Relaxed structures: Cu2HgSnSe4

Shear strain was applied to Cu2HgSnSe4 between [001] and [110]. The strain is the decrease of the right angle between them, in hundredths of a radian. Indices refer to the conventional cell of the ordered crystal (I-42m). On the tetragonal axes of the simpler crystal in which Sn and Hg aren't told apart, [001] is of the type <001> and [110] is of the type <100>. Only the atoms relaxed in the strained cells.

Cu2HgSnSe4 (I-42m), +0.75% shear strain between [001] and [110], relaxed in PBE (VASP):
{"group": "Cm", "cell": {"a": 8.4, "b": 8.4, "c": 7.145, "beta": 125.57}, "sites": [["Cu", "4b", 0.0002, 0.2499, 0.5], ["Hg", "2a", 0.0012, 0, 0], ["Se", "2a", 0.3852, 0.5, 0.2849], ["Se", "2a", 0.3992, 0, 0.2855], ["Se", "4b", 0.3567, 0.2431, 0.7148], ["Sn", "2a", 0.0005, 0.5, 0]]}

Cu2HgSnSe4 (I-42m), +1.5% shear strain between [001] and [110], relaxed in PBE (VASP):
{"group": "Cm", "cell": {"a": 8.4, "b": 8.4, "c": 7.119, "beta": 125.29}, "sites": [["Cu", "4b", 0.0004, 0.2497, 0.5], ["Hg", "2a", 0.0025, 0, 0.0001], ["Se", "2a", 0.3846, 0.5, 0.2846], ["Se", "2a", 0.399, 0, 0.2857], ["Se", "4b", 0.356, 0.2431, 0.7148], ["Sn", "2a", 0.001, 0.5, 0.9999]]}

Cu2HgSnSe4 (I-42m), +2.25% shear strain between [001] and [110], relaxed in PBE (VASP):
{"group": "Cm", "cell": {"a": 8.4, "b": 8.4, "c": 7.094, "beta": 125.0}, "sites": [["Cu", "4b", 0.0006, 0.2496, 0.5], ["Hg", "2a", 0.0037, 0, 0.0001], ["Se", "2a", 0.3841, 0.5, 0.2843], ["Se", "2a", 0.3988, 0, 0.286], ["Se", "4b", 0.3553, 0.2432, 0.7149], ["Sn", "2a", 0.0016, 0.5, 0.9998]]}

Cu2HgSnSe4 (I-42m), +2.25% shear strain between [001] and [110], relaxed in r2SCAN (VASP):
{"group": "Cm", "cell": {"a": 8.298, "b": 8.297, "c": 7.01, "beta": 124.99}, "sites": [["Cu", "4b", 0, 0.2493, 0.5], ["Hg", "2a", 0.0053, 0, 0.0001], ["Se", "2a", 0.3823, 0.5, 0.2819], ["Se", "2a", 0.3996, 0, 0.2849], ["Se", "4b", 0.3555, 0.2422, 0.7166], ["Sn", "2a", 0.0019, 0.5, 0.9998]]}
